Crystal record: RuCu8Al3 (P3m1)

The starting structure is that of Cu3Al (Fm-3m), with 1/9 of the Cu replaced by Ru in one ordered arrangement.

Our DFT code relaxed the cell in r2SCAN, with our DFT code's soft PAW datasets, plane waves to 500 eV, Gaussian smearing of 0.1 eV. A copy was also relaxed with the machine-learned potential MACE-MPA-0 and the hybrid HSE06 (our DFT code).

Computing times, on virtual CPUs of a shared AMD EPYC server
Method | k-points | One run
r2SCAN (our DFT code) | 10×10×4 | 2.1 min on 2 CPUs
r2SCAN (VASP) | 10×10×4 | not given
r2SCAN+SOC (our DFT code) | 10×10×4 | 75 s on 6 CPUs
HSE06 (our DFT code) | 10×10×4 | 97 s on 12 CPUs
MACE-MPA-0 | n/a | under 1 s on 1 CPU
One run is the wall time to compute the 12-atom cell from scratch, at fixed geometry with those k-points, plus any analysis of its bands, orbitals and charges, which differs between methods.

HSE06 tends to make a metal's bands too wide and its moments too large, so a GGA is often nearer to measurement. The density of states is a broadened average over interpolated bands, and can be 20% or more from the value at the Fermi level itself.

Formation energy (eV/atom): r2SCAN gives −0.176, MACE-MPA-0 gives −0.173, HSE06 gives −0.186
Bulk modulus (GPa): MACE-MPA-0 gives 141
Density of states within 0.4 eV of E_F (states/eV per atom): r2SCAN gives 0.35, HSE06 gives 0.27

At 0 K, PBEsol in our DFT code finds almost no stiffness against one strain.

The crystal is trigonal, P3m1 (No. 156), with a = 4.112 Å, c = 10.052 Å. Its sites are Al 1a (0, 0, 0.9985), 1b (1/3, 2/3, 0.3331), 1c (2/3, 1/3, 0.6681); Cu 1c (2/3, 1/3, 0.1766), 1b (1/3, 2/3, 0.0807), 1a (0, 0, 0.2501), 1a (0, 0, 0.4989), 1c (2/3, 1/3, 0.4216), 1b (1/3, 2/3, 0.5795), 1b (1/3, 2/3, 0.8237), 1a (0, 0, 0.7501); Ru 1c (2/3, 1/3, 0.9191).